Relaxed structures: SiGe5N8

In SiGe5N8, one Ge atom in 10 (site 5 of 5) was replaced by Al, Sb or Bi. All runs used one cell of 28 atoms, in which the atoms and the lattice relaxed.

Al substituting for Ge (site 5 of 5) in SiGe5N8 (Pm), 1 in 10, spin-polarized, relaxed in r2SCAN (VASP):
28
Lattice="0 0 -6.0839 3.9796 -6.9184 0 -8.0028 -0.0252 0" pbc="T T T"
Ge 1.438 -5.716 -5.102
Si -1.689 -5.312 -5.077
N -5.094 -4.681 -5.094
N -0.069 -4.641 -5.104
Ge 0.232 -2.827 -5.092
N -1.451 -2.093 -5.091
N -5.5 -0.138 -5.097
N 1.41 -6.713 -3.572
N -2.461 -4.884 -3.572
Al -4.2 -4.2 -3.572
N -4.022 -2.322 -3.572
N 1.081 -2.272 -3.572
Ge -2.33 -1.604 -3.572
Ge -5.462 -1.163 -3.572
Si -1.689 -5.312 -2.068
N -5.094 -4.681 -2.051
Ge 0.232 -2.827 -2.053
N -1.451 -2.093 -2.053
Ge 1.438 -5.716 -2.043
N -0.069 -4.641 -2.041
N -5.5 -0.138 -2.048
N 1.376 -6.742 -0.53
N -2.476 -4.87 -0.53
Ge -4.24 -4.217 -0.53
N -4.025 -2.343 -0.53
N 1.082 -2.277 -0.53
Ge -2.325 -1.625 -0.53
Ge -5.467 -1.166 -0.53

Sb substituting for Ge (site 5 of 5) in SiGe5N8 (Pm), 1 in 10, relaxed in r2SCAN (VASP):
28
Lattice="0 0 -6.1755 4.0115 -6.9853 0 -8.0799 -0.0328 0" pbc="T T T"
N -5.221 -4.806 -5.301
Ge 1.36 -5.818 -5.216
Si -1.665 -5.381 -5.189
N -0.077 -4.682 -5.195
Ge 0.241 -2.86 -5.174
N -1.445 -2.097 -5.164
N -5.582 -0.14 -5.202
N 1.5 -6.723 -3.626
N -2.379 -4.994 -3.626
Sb -4.294 -4.167 -3.626
N 1.147 -2.349 -3.626
N -4.03 -2.135 -3.626
Ge -2.3 -1.554 -3.626
Ge -5.543 -1.108 -3.626
Si -1.665 -5.381 -2.064
N -0.077 -4.682 -2.057
Ge 0.241 -2.86 -2.078
N -1.445 -2.097 -2.088
N -5.582 -0.14 -2.051
Ge 1.36 -5.818 -2.037
N -5.221 -4.806 -1.951
N 1.285 -6.88 -0.538
N -2.489 -4.905 -0.538
Ge -4.251 -4.241 -0.538
N -4.062 -2.405 -0.538
N 1.099 -2.31 -0.538
Ge -2.363 -1.696 -0.538
Ge -5.498 -1.218 -0.538

Sb substituting for Ge (site 5 of 5) in SiGe5N8 (Pm), 1 in 10, relaxed in PBEsol (VASP):
28
Lattice="0 0 -6.1756 4.0058 -6.9859 0 -8.078 -0.0383 0" pbc="T T T"
N -5.239 -4.816 -5.306
Ge 1.347 -5.834 -5.216
Si -1.676 -5.37 -5.189
N -0.078 -4.683 -5.195
Ge 0.258 -2.865 -5.175
N -1.433 -2.106 -5.164
N -5.586 -0.134 -5.202
N 1.495 -6.736 -3.626
N -2.393 -4.982 -3.626
Sb -4.319 -4.163 -3.626
N 1.169 -2.36 -3.626
N -4.026 -2.133 -3.626
Ge -2.29 -1.57 -3.626
Ge -5.536 -1.1 -3.626
Si -1.676 -5.37 -2.063
N -0.078 -4.683 -2.057
Ge 0.258 -2.865 -2.077
N -1.433 -2.106 -2.088
N -5.586 -0.134 -2.051
Ge 1.347 -5.834 -2.036
N -5.239 -4.816 -1.947
N 1.261 -6.899 -0.538
N -2.501 -4.892 -0.538
Ge -4.268 -4.242 -0.538
N -4.061 -2.41 -0.538
N 1.114 -2.31 -0.538
Ge -2.355 -1.714 -0.538
Ge -5.487 -1.211 -0.538

Bi substituting for Ge (site 5 of 5) in SiGe5N8 (Pm), 1 in 10, spin-polarized, relaxed in r2SCAN (VASP):
28
Lattice="0 0 -6.2001 4.0152 -7.0042 0 -8.1021 -0.0414 0" pbc="T T T"
N -5.262 -4.879 -5.385
Ge 1.347 -5.85 -5.248
Si -1.666 -5.4 -5.213
N -0.077 -4.7 -5.229
Ge 0.242 -2.874 -5.197
N -1.447 -2.103 -5.184
N -5.619 -0.143 -5.234
N 1.538 -6.716 -3.641
N -2.329 -5.03 -3.641
Bi -4.333 -4.158 -3.641
N 1.161 -2.367 -3.641
N -4.026 -2.027 -3.641
Ge -2.286 -1.53 -3.641
Ge -5.577 -1.084 -3.641
Si -1.666 -5.4 -2.069
N -0.077 -4.7 -2.052
Ge 0.242 -2.874 -2.084
N -1.447 -2.103 -2.098
Ge 1.347 -5.85 -2.033
N -5.619 -0.143 -2.047
N -5.262 -4.879 -1.896
N 1.233 -6.927 -0.541
N -2.49 -4.909 -0.541
Ge -4.265 -4.282 -0.541
N -4.081 -2.44 -0.541
N 1.098 -2.318 -0.541
Ge -2.378 -1.72 -0.541
Ge -5.516 -1.234 -0.541
